Relaxed structures: Sc2ZrAl6

In Sc2ZrAl6, one Zr atom in 6 was replaced by Ti, Hf or Ta. All runs used one cell of 54 atoms, in which the atoms and the lattice relaxed.

Sc2ZrAl6 (P6/mmm), relaxed in optPBE-vdW (VASP):
{"group": "P6/mmm", "cell": {"a": 7.727, "c": 3.203}, "sites": [["Al", "6k", 0, 0.3337, 0.5], ["Sc", "2c", "1/3", "2/3", 0], ["Zr", "1a", 0, 0, 0]]}

Sc2ZrAl6 (P6/mmm), relaxed in r2SCAN+SOC (our DFT code):
{"group": "P6/mmm", "cell": {"a": 7.692, "c": 3.18}, "sites": [["Al", "6k", 0, 0.3337, 0.5], ["Sc", "2c", "1/3", "2/3", 0], ["Zr", "1a", 0, 0, 0]]}

Sc2ZrAl6 (P6/mmm), relaxed in HSE06 (our DFT code):
{"group": "P6/mmm", "cell": {"a": 7.686, "c": 3.183}, "sites": [["Al", "6k", 0, 0.3335, 0.5], ["Sc", "2c", "1/3", "2/3", 0], ["Zr", "1a", 0, 0, 0]]}

Ti substituting for Zr in Sc2ZrAl6 (P6/mmm), 1 in 6, relaxed in r2SCAN (our DFT code):
{"group": "R-3m", "cell": {"a": 13.314, "c": 18.979}, "sites": [["Al", "18h", 0.1104, 0.5552, 0.2494], ["Al", "18h", 0.1106, 0.5553, 0.0848], ["Al", "18h", 0.1107, 0.2214, 0.0802], ["Al", "18h", 0.1108, 0.2217, 0.2489], ["Al", "18h", 0.1109, 0.2217, 0.92], ["Al", "18h", 0.1111, 0.2222, 0.7501], ["Sc", "18f", 0, 0.3365, 0], ["Sc", "18g", 0, 0.3353, 0.5], ["Ti", "3a", 0, 0, 0], ["Zr", "3b", 0, 0, 0.5], ["Zr", "6c", 0, 0, 0.163], ["Zr", "6c", 0, 0, 0.3341]]}

Ti substituting for Zr in Sc2ZrAl6 (P6/mmm), 1 in 6, relaxed in PBEsol (our DFT code):
{"group": "R-3m", "cell": {"a": 13.282, "c": 18.79}, "sites": [["Al", "18h", 0.1105, 0.5553, 0.2495], ["Al", "18h", 0.1107, 0.2214, 0.0805], ["Al", "18h", 0.1107, 0.5554, 0.0845], ["Al", "18h", 0.1108, 0.2217, 0.9196], ["Al", "18h", 0.1109, 0.2217, 0.249], ["Al", "18h", 0.1111, 0.5555, 0.4169], ["Sc", "18f", 0, 0.3362, 0], ["Sc", "18g", 0, 0.335, 0.5], ["Ti", "3a", 0, 0, 0], ["Zr", "3b", 0, 0, 0.5], ["Zr", "6c", 0, 0, 0.1633], ["Zr", "6c", 0, 0, 0.3339]]}

Ti substituting for Zr in Sc2ZrAl6 (P6/mmm), 1 in 6, relaxed in optPBE-vdW (VASP):
{"group": "R-3m", "cell": {"a": 13.377, "c": 19.121}, "sites": [["Al", "18h", 0.1104, 0.5552, 0.2493], ["Al", "18h", 0.1105, 0.5553, 0.0848], ["Al", "18h", 0.1107, 0.2214, 0.0802], ["Al", "18h", 0.1108, 0.2216, 0.249], ["Al", "18h", 0.1109, 0.2218, 0.9199], ["Al", "18h", 0.1111, 0.2221, 0.7501], ["Sc", "18f", 0, 0.3364, 0], ["Sc", "18g", 0, 0.3353, 0.5], ["Ti", "3a", 0, 0, 0], ["Zr", "3b", 0, 0, 0.5], ["Zr", "6c", 0, 0, 0.1629], ["Zr", "6c", 0, 0, 0.3342]]}

Ti substituting for Zr in Sc2ZrAl6 (P6/mmm), 1 in 6, relaxed in r2SCAN+SOC (our DFT code):
{"group": "R-3m", "cell": {"a": 13.314, "c": 18.978}, "sites": [["Al", "18h", 0.1104, 0.5552, 0.2494], ["Al", "18h", 0.1106, 0.5553, 0.0847], ["Al", "18h", 0.1107, 0.2214, 0.0802], ["Al", "18h", 0.1108, 0.2217, 0.2489], ["Al", "18h", 0.1109, 0.2217, 0.9199], ["Al", "18h", 0.1111, 0.5556, 0.4167], ["Sc", "18f", 0, 0.3364, 0], ["Sc", "18g", 0, 0.3353, 0.5], ["Ti", "3a", 0, 0, 0], ["Zr", "3b", 0, 0, 0.5], ["Zr", "6c", 0, 0, 0.1631], ["Zr", "6c", 0, 0, 0.3341]]}

Ti substituting for Zr in Sc2ZrAl6 (P6/mmm), 1 in 6, relaxed in HSE06 (our DFT code):
{"group": "R-3m", "cell": {"a": 13.307, "c": 18.994}, "sites": [["Al", "18h", 0.1105, 0.5552, 0.2492], ["Al", "18h", 0.1106, 0.5553, 0.085], ["Al", "18h", 0.1106, 0.2213, 0.0801], ["Al", "18h", 0.1107, 0.2215, 0.2489], ["Al", "18h", 0.1109, 0.2218, 0.9201], ["Al", "18h", 0.111, 0.222, 0.7501], ["Sc", "18f", 0, 0.3367, 0], ["Sc", "18g", 0, 0.3355, 0.5], ["Ti", "3a", 0, 0, 0], ["Zr", "3b", 0, 0, 0.5], ["Zr", "6c", 0, 0, 0.1623], ["Zr", "6c", 0, 0, 0.3347]]}

Hf substituting for Zr in Sc2ZrAl6 (P6/mmm), 1 in 6, relaxed in r2SCAN (our DFT code):
{"group": "R-3m", "cell": {"a": 13.323, "c": 19.041}, "sites": [["Al", "18h", 0.1107, 0.5554, 0.084], ["Al", "18h", 0.1108, 0.5554, 0.2496], ["Al", "18h", 0.1108, 0.5554, 0.5846], ["Al", "18h", 0.111, 0.5555, 0.7489], ["Al", "18h", 0.1111, 0.2221, 0.2497], ["Al", "18h", 0.1111, 0.2222, 0.75], ["Hf", "3a", 0, 0, 0], ["Sc", "18f", 0, 0.3346, 0], ["Sc", "18g", 0, 0.3343, 0.5], ["Zr", "3b", 0, 0, 0.5], ["Zr", "6c", 0, 0, 0.1651], ["Zr", "6c", 0, 0, 0.334]]}

Hf substituting for Zr in Sc2ZrAl6 (P6/mmm), 1 in 6, relaxed in PBEsol (our DFT code):
{"group": "R-3m", "cell": {"a": 13.293, "c": 18.849}, "sites": [["Al", "18h", 0.1108, 0.5554, 0.0839], ["Al", "18h", 0.1109, 0.5554, 0.5844], ["Al", "18h", 0.1109, 0.5555, 0.2497], ["Al", "18h", 0.111, 0.5555, 0.749], ["Al", "18h", 0.1111, 0.2221, 0.75], ["Al", "18h", 0.1111, 0.2222, 0.2497], ["Hf", "3a", 0, 0, 0], ["Sc", "18f", 0, 0.3344, 0], ["Sc", "18g", 0, 0.3341, 0.5], ["Zr", "3b", 0, 0, 0.5], ["Zr", "6c", 0, 0, 0.1652], ["Zr", "6c", 0, 0, 0.3339]]}

Hf substituting for Zr in Sc2ZrAl6 (P6/mmm), 1 in 6, relaxed in optPBE-vdW (VASP):
{"group": "R-3m", "cell": {"a": 13.387, "c": 19.178}, "sites": [["Al", "18h", 0.1106, 0.5553, 0.0841], ["Al", "18h", 0.1107, 0.5554, 0.5846], ["Al", "18h", 0.1109, 0.5554, 0.2496], ["Al", "18h", 0.1109, 0.5554, 0.7488], ["Al", "18h", 0.111, 0.2221, 0.75], ["Al", "18h", 0.1111, 0.2221, 0.2497], ["Hf", "3a", 0, 0, 0], ["Sc", "18f", 0, 0.3346, 0], ["Sc", "18g", 0, 0.3343, 0.5], ["Zr", "3b", 0, 0, 0.5], ["Zr", "6c", 0, 0, 0.1649], ["Zr", "6c", 0, 0, 0.3341]]}

Hf substituting for Zr in Sc2ZrAl6 (P6/mmm), 1 in 6, relaxed in r2SCAN+SOC (our DFT code):
{"group": "R-3m", "cell": {"a": 13.323, "c": 19.038}, "sites": [["Al", "18h", 0.1107, 0.5554, 0.084], ["Al", "18h", 0.1108, 0.5554, 0.2496], ["Al", "18h", 0.1109, 0.5554, 0.5846], ["Al", "18h", 0.111, 0.5555, 0.7488], ["Al", "18h", 0.1111, 0.2221, 0.2496], ["Al", "18h", 0.1111, 0.2222, 0.7499], ["Hf", "3a", 0, 0, 0], ["Sc", "18f", 0, 0.3346, 0], ["Sc", "18g", 0, 0.3343, 0.5], ["Zr", "3b", 0, 0, 0.5], ["Zr", "6c", 0, 0, 0.1651], ["Zr", "6c", 0, 0, 0.334]]}

Hf substituting for Zr in Sc2ZrAl6 (P6/mmm), 1 in 6, relaxed in HSE06 (our DFT code):
{"group": "R-3m", "cell": {"a": 13.317, "c": 19.066}, "sites": [["Al", "18h", 0.1107, 0.5554, 0.0841], ["Al", "18h", 0.1108, 0.5554, 0.5845], ["Al", "18h", 0.111, 0.5555, 0.7489], ["Al", "18h", 0.111, 0.2219, 0.7499], ["Al", "18h", 0.111, 0.222, 0.2497], ["Al", "18h", 0.111, 0.5555, 0.2495], ["Hf", "3a", 0, 0, 0], ["Sc", "18f", 0, 0.3346, 0], ["Sc", "18g", 0, 0.3344, 0.5], ["Zr", "3b", 0, 0, 0.5], ["Zr", "6c", 0, 0, 0.1649], ["Zr", "6c", 0, 0, 0.3344]]}

Ta substituting for Zr in Sc2ZrAl6 (P6/mmm), 1 in 6, relaxed in r2SCAN (our DFT code):
{"group": "R-3m", "cell": {"a": 13.304, "c": 18.985}, "sites": [["Al", "18h", 0.1105, 0.5553, 0.2499], ["Al", "18h", 0.1105, 0.2211, 0.0807], ["Al", "18h", 0.1107, 0.2213, 0.9195], ["Al", "18h", 0.1107, 0.5553, 0.0846], ["Al", "18h", 0.1108, 0.2217, 0.2488], ["Al", "18h", 0.111, 0.5555, 0.4164], ["Sc", "18f", 0, 0.3366, 0], ["Sc", "18g", 0, 0.3352, 0.5], ["Ta", "3a", 0, 0, 0], ["Zr", "3b", 0, 0, 0.5], ["Zr", "6c", 0, 0, 0.1641], ["Zr", "6c", 0, 0, 0.3332]]}

Ta substituting for Zr in Sc2ZrAl6 (P6/mmm), 1 in 6, relaxed in PBEsol (our DFT code):
{"group": "R-3m", "cell": {"a": 13.275, "c": 18.792}, "sites": [["Al", "18h", 0.1106, 0.2211, 0.0809], ["Al", "18h", 0.1106, 0.5553, 0.2499], ["Al", "18h", 0.1107, 0.2214, 0.9193], ["Al", "18h", 0.1108, 0.5554, 0.0845], ["Al", "18h", 0.1109, 0.2217, 0.2488], ["Al", "18h", 0.111, 0.5555, 0.4166], ["Sc", "18f", 0, 0.3365, 0], ["Sc", "18g", 0, 0.3351, 0.5], ["Ta", "3a", 0, 0, 0], ["Zr", "3b", 0, 0, 0.5], ["Zr", "6c", 0, 0, 0.1642], ["Zr", "6c", 0, 0, 0.3331]]}

Ta substituting for Zr in Sc2ZrAl6 (P6/mmm), 1 in 6, relaxed in optPBE-vdW (VASP):
{"group": "R-3m", "cell": {"a": 13.369, "c": 19.122}, "sites": [["Al", "18h", 0.1106, 0.5553, 0.2499], ["Al", "18h", 0.1106, 0.2212, 0.0809], ["Al", "18h", 0.1106, 0.5553, 0.0847], ["Al", "18h", 0.1107, 0.2215, 0.9194], ["Al", "18h", 0.1108, 0.2217, 0.2488], ["Al", "18h", 0.111, 0.5555, 0.4164], ["Sc", "18f", 0, 0.3366, 0], ["Sc", "18g", 0, 0.3353, 0.5], ["Ta", "3a", 0, 0, 0], ["Zr", "3b", 0, 0, 0.5], ["Zr", "6c", 0, 0, 0.1642], ["Zr", "6c", 0, 0, 0.3332]]}

Ta substituting for Zr in Sc2ZrAl6 (P6/mmm), 1 in 6, relaxed in r2SCAN+SOC (our DFT code):
{"group": "R-3m", "cell": {"a": 13.306, "c": 18.978}, "sites": [["Al", "18h", 0.1105, 0.5552, 0.2498], ["Al", "18h", 0.1105, 0.2211, 0.0807], ["Al", "18h", 0.1107, 0.5553, 0.0846], ["Al", "18h", 0.1107, 0.2214, 0.9195], ["Al", "18h", 0.1109, 0.2217, 0.2488], ["Al", "18h", 0.1109, 0.5555, 0.4164], ["Sc", "18f", 0, 0.3367, 0], ["Sc", "18g", 0, 0.3353, 0.5], ["Ta", "3a", 0, 0, 0], ["Zr", "3b", 0, 0, 0.5], ["Zr", "6c", 0, 0, 0.1641], ["Zr", "6c", 0, 0, 0.3332]]}

Ta substituting for Zr in Sc2ZrAl6 (P6/mmm), 1 in 6, relaxed in HSE06 (our DFT code):
{"group": "R-3m", "cell": {"a": 13.294, "c": 19.01}, "sites": [["Al", "18h", 0.1105, 0.2209, 0.081], ["Al", "18h", 0.1106, 0.2212, 0.9191], ["Al", "18h", 0.1107, 0.5553, 0.25], ["Al", "18h", 0.1108, 0.5554, 0.0845], ["Al", "18h", 0.1108, 0.2216, 0.2489], ["Al", "18h", 0.111, 0.5555, 0.4164], ["Sc", "18f", 0, 0.3364, 0], ["Sc", "18g", 0, 0.3351, 0.5], ["Ta", "3a", 0, 0, 0], ["Zr", "3b", 0, 0, 0.5], ["Zr", "6c", 0, 0, 0.1644], ["Zr", "6c", 0, 0, 0.3331]]}
